Hexagonal Mo3Rh2Co from first principles

This crystal was built from Mo3Ru2Ni (P-6m2; itself made from Ru by substitution) by replacing Ru by Rh, then replacing Ni by Co.

We optimised the atoms and lattice with plane-wave r2SCAN, keeping the symmetry. For comparison we relaxed it with the hybrid HSE06 and PBEsol.

Computing times, on virtual CPUs of a shared AMD EPYC server
Method | k-points | One run
r2SCAN | 15×15×3 | 1.8 min on 1 CPU
PBEsol | 15×15×3 | 74 s on 1 CPU
r2SCAN (second run) | 15×15×3 | 76 s on 1 CPU
HSE06 | 12×12×3 | 87 s on 8 CPUs
One run is the wall time to compute the 6-atom cell from scratch, at fixed geometry with those k-points, plus any analysis of its bands, orbitals and charges, which differs between methods.

r2SCAN tends to overstate a metal's moments. HSE06 tends to make a metal's bands too wide and its moments too large, so a GGA is often nearer to measurement. The density of states is a broadened average over interpolated bands, and can be 20% or more from the value at the Fermi level itself. Bulk Mo3Rh2Co was computed with parallel spins. At its relaxed geometry under PBEsol, one antiparallel start ends within 15 meV per magnetic atom, so the true order is left open. That test may not hold for r2SCAN, which finds much larger moments.

The crystal is hexagonal (P-6m2). Its primitive cell in POSCAR format:
Mo3Rh2Co
1.0
2.7309 0 0
-1.3655 2.365 0
0 0 13.0937
Co Mo Rh
1 3 2
Direct
0.6667 0.3333 0
0.3333 0.6667 0.84
0.3333 0.6667 0.16
0.3333 0.6667 0.5
0.6667 0.3333 0.3301
0.6667 0.3333 0.6699

Property | r2SCAN | HSE06 | PBEsol
Formation energy (eV/atom) | 0.067 | n/a | −0.009
Spin moment per atom (μB) | 0.17 | 0.44 | 0.06
Volume per atom (Å³) | 14.09 | n/a | 13.80
Bulk modulus (GPa) | n/a | n/a | 280
Density of states at E_F (states/eV per atom) | 0.95 | 0.75 | 0.95
Shear modulus (GPa) | n/a | n/a | 103

It has no band gap in r2SCAN, and the states at the Fermi level are mainly Mo d and Rh d. It has none in HSE06 either.

At 0 K, r2SCAN finds no imaginary vibration at the zone centre, though HSE06 finds it unstable, with imaginary vibration at the zone centre (down to 437i cm⁻¹). In r2SCAN it is unstable against its elements.